Relaxed structures: Mg4TeSe3

In Mg4TeSe3, one Se atom in 12 was replaced by Cl, As or Sb. All runs used one cell of 32 atoms, in which the atoms and the lattice relaxed.

Cl substituting for Se in Mg4TeSe3 (P-43m), 1 in 12, spin-polarized, relaxed in PBEsol (VASP):
{"group": "I-42m", "cell": {"a": 12.063, "c": 12.255}, "sites": [["Cl", "2a", 0, 0, 0], ["Mg", "8i", 0.1148, 0.1148, 0.1452], ["Mg", "8i", 0.1216, 0.1216, 0.6274], ["Mg", "16j", 0.1178, 0.3791, 0.8714], ["Se", "2b", 0, 0, 0.5], ["Se", "4c", 0, 0.5, 0], ["Se", "16j", 0.0019, 0.2527, 0.7452], ["Te", "8i", 0.2417, 0.2417, 0.0034]]}

As substituting for Se in Mg4TeSe3 (P-43m), 1 in 12, spin-polarized, relaxed in PBEsol (VASP):
{"group": "I-42m", "cell": {"a": 12.029, "c": 12.332}, "sites": [["As", "2a", 0, 0, 0], ["Mg", "8i", 0.1165, 0.1165, 0.138], ["Mg", "8i", 0.1218, 0.1218, 0.6274], ["Mg", "16j", 0.1172, 0.3784, 0.8705], ["Se", "2b", 0, 0, 0.5], ["Se", "4c", 0, 0.5, 0], ["Se", "16j", 0.0002, 0.2516, 0.7452], ["Te", "8i", 0.245, 0.245, 0.0006]]}

Sb substituting for Se in Mg4TeSe3 (P-43m), 1 in 12, spin-polarized, relaxed in PBEsol (VASP):
{"group": "I-42m", "cell": {"a": 12.093, "c": 12.374}, "sites": [["Mg", "8i", 0.1212, 0.1212, 0.6268], ["Mg", "8i", 0.1239, 0.1239, 0.1469], ["Mg", "16j", 0.1158, 0.378, 0.8717], ["Sb", "2a", 0, 0, 0], ["Se", "2b", 0, 0, 0.5], ["Se", "4c", 0, 0.5, 0], ["Se", "16j", 0.001, 0.2542, 0.7423], ["Te", "8i", 0.2463, 0.2463, 0.0003]]}
